Crystal record: Rb2LaScS4 (P2/m)

This crystal was built from Rb2YScS4 (P2/m) by replacing Y by La.

Structure relaxed by r2SCAN in our DFT code. Also run on that structure: the hybrid HSE06 (our DFT code) and the hybrid DD-RSH-CAM+SOC (our DFT code). Relaxed separately: PBEsol (our DFT code).

Computing times, on virtual CPUs of a shared AMD EPYC server
Method | k-points | One run
r2SCAN (our DFT code) | 4×6×3 | 48 s on 1 CPU
PBEsol (our DFT code) | 4×6×3 | 29 s on 1 CPU
r2SCAN+D3(BJ)-ATM (our DFT code) | 4×6×3 | 26 s on 1 CPU
mBEEF (VASP) | 4×6×3 | not given
HSE06 (our DFT code) | 2×4×2 | 44 s on 1 CPU
DD-RSH-CAM+SOC (our DFT code) | 2×4×2 | 4.2 min on 2 CPUs
RPA@r2SCAN (VASP) | n/a | not given
One run is the wall time to compute the 8-atom cell from scratch, at fixed geometry with those k-points, plus any analysis of its bands, orbitals and charges, which differs between methods. One run of DD-RSH-CAM+SOC (our DFT code) leaves out the run for its permittivity. The RPA's time for a cell covers about twenty starts of its program, on the primitive cell and several k-meshes, which count as one run.

The formation energy's elemental references include the S8 molecule. DD-RSH-CAM is a range-separated dielectric-dependent hybrid on PBE, with full exact exchange at short range and a share 1/ε∞ at long range. Its range is here the published mean, and isn't fitted. By the cell's electronic permittivity in r2SCAN, 1/ε∞ is 21.2%.

Property | Method and value
Band gap (eV) | r2SCAN gives 2.38, HSE06 gives 3.00, PBEsol gives 1.92, DD-RSH-CAM+SOC gives 3.68
Formation energy (eV/atom) | r2SCAN gives −2.073, PBEsol gives −1.816
Volume per atom (Å³) | r2SCAN gives 27.69, PBEsol gives 26.68
Mean static permittivity | r2SCAN gives 15.7, PBEsol gives 16.3
Bulk modulus (GPa) | PBEsol gives 46
Harmonic-mean hole mass (m_e) | r2SCAN gives 0.69, PBEsol gives 0.61
Long-wavelength refractive index | r2SCAN gives 2.17, PBEsol gives 2.31
Shear modulus (GPa) | PBEsol gives 26
Debye temperature from elasticity (K) | PBEsol gives 293
Highest TO phonon at Γ (cm⁻¹) | r2SCAN gives 281, PBEsol gives 275

In r2SCAN the gap is direct; the valence edge is mainly S p; the conduction edge is mainly Sc d and La d.

At 0 K, r2SCAN finds no imaginary vibration at the zone centre. The RPA's numerical error is about 5 meV per atom in a crystal with a clear gap and 15 in one without, or at times three times that, so it doesn't resolve smaller differences. In RPA@r2SCAN (VASP), at the r2SCAN geometry, this crystal's formation energy from the elements is −2.085 eV/atom.

The crystal is monoclinic, P2/m (No. 10), with a = 7.092 Å, b = 4.091 Å, c = 7.987 Å, β = 107.1°. Its sites are S 2m (0.256, 0, 0.694), 2n (0.291, 1/2, 0.313); Sc 1g (1/2, 0, 1/2); Rb 1a (0, 0, 0), 1e (1/2, 1/2, 0); La 1f (0, 1/2, 1/2). Rb has 6 S at 3.26 to 3.44 Å; La has 6 S at 2.87 to 2.88 Å; Sc has 6 S at 2.64 to 2.70 Å.